Crystal record: Ba5Mn2SbO10 (I4/mmm)

The starting structure is that of Sr5Ni2BiO10 (I4/mmm), with Ni replaced by Mn, Sr replaced by Ba, and Bi replaced by Sb.

Method
VASP relaxed the atoms and the lattice in PBE+U, with PBE PAW potentials (O, Mn_pv, Sb, Ba_sv_GW), a 520 eV cutoff, Gaussian smearing of 0.05 eV, U = 3.9 eV on Mn d and 4×4×4 k-points along the computed cell's own vectors. r2SCAN was run once at that geometry, with no U, from the same starting spins. The spins are collinear and spin–orbit coupling is left out, so no moment has an orbital part. An atom's moment is the part within a sphere round it, so the atoms' moments needn't add up to the cell's. In a test, such moments on V to Ni lay typically 0.2 to 0.4 μB from measured ordered moments. In a test, a search of spin orders like the one below ended with antiparallel spins for three in four known antiferromagnets, and with parallel ones for seven in eight ferromagnets.

Computing times, on virtual CPUs of a shared server
Method | k-points | Work | Runs | Total CPU time
PBE+U (VASP) | 4×4×4 | 1 cell of 18 atoms, relaxed | 6 | 2.2 h
r2SCAN (VASP) | 4×4×4 | 1 cell of 18 atoms, fixed geometry | 1 | 47 min
A total includes any relaxation, mostly from another method's geometry, and further runs for band edges, spin states, other properties or references, whose cells and meshes can differ.

A machine-learned potential finds that the relaxed structure, once disturbed, distorts and gains about 123 meV per atom or more. In a metal, r2SCAN tends to overstate moments. The PBE+U formation energy is against the pure elements, each relaxed by the same method but with no U on Mn. It includes the fitted corrections of Wang et al. (2021) that the Materials Project uses: −0.687 eV for each O and −1.668 eV for each Mn. In a test on known compounds, such values lay typically 0.05 eV per atom from measured enthalpies, and over 0.18 in one case of ten. It doesn't show whether the crystal is stable against other compounds.

Structure
The crystal is tetragonal (I4/mmm). Its 18-atom cell in JSON:
{"lattice_angstrom": [[0.0, -5.5563, 0.0], [-5.5563, 0.0, 0.0], [2.7782, -2.7782, -9.6438]], "species": ["O", "O", "O", "O", "O", "O", "O", "O", "O", "O", "Mn", "Mn", "Sb", "Ba", "Ba", "Ba", "Ba", "Ba"], "fractional": [[0.5, 0.0, 0.5], [0.0, 0.5, 0.5], [0.5, 0.5, 0.5], [0.0, 0.0, 0.5], [0.8636, 0.1364, 0.2728], [0.1364, 0.8636, 0.7272], [0.3927, 0.6073, 0.2146], [0.6073, 0.3927, 0.7854], [0.0, 0.5, 0.0], [0.5, 0.0, 0.0], [0.2403, 0.7597, 0.5195], [0.7597, 0.2403, 0.4805], [0.5, 0.5, 0.0], [0.0, 0.0, 0.0], [0.3536, 0.1464, 0.2927], [0.8536, 0.6464, 0.2927], [0.6464, 0.8536, 0.7073], [0.1464, 0.3536, 0.7073]]}

Spin moments in μB, in the same order of atoms:
PBE+U: −0.05 −0.05 −0.05 −0.05 −0.05 −0.05 −0.09 −0.09 −0.03 −0.03 3.79 3.79 −0.05 0.00 0.00 0.00 0.00 0.00
r2SCAN: 0.01 0.01 0.01 0.01 0.01 0.01 −0.09 −0.09 −0.03 −0.03 3.52 3.52 −0.04 0.00 0.00 0.00 0.00 0.00

Results
Net spin moment of the 18-atom cell: PBE+U gives 7.20 μB, r2SCAN gives 7.13 μB
Formation energy: PBE+U gives −2.509 eV/atom
Volume: PBE+U gives 16.54 Å³ per atom

In PBE+U the state given has parallel spins, and no gap or one of under 0.1 eV. Its spins started with sizes of 5 μB on Mn. The crystal was first relaxed from a start with parallel spins, and one other pattern of signs was then tried at that geometry. The first state is the one given. The other had antiparallel spins that cancel, and lay 134 meV per atom of Mn above it. An order that wasn't tried may lie lower. The relaxation kept the symmetry of the atoms and their starting spins. Any distortions of under 0.02 Å were then averaged out.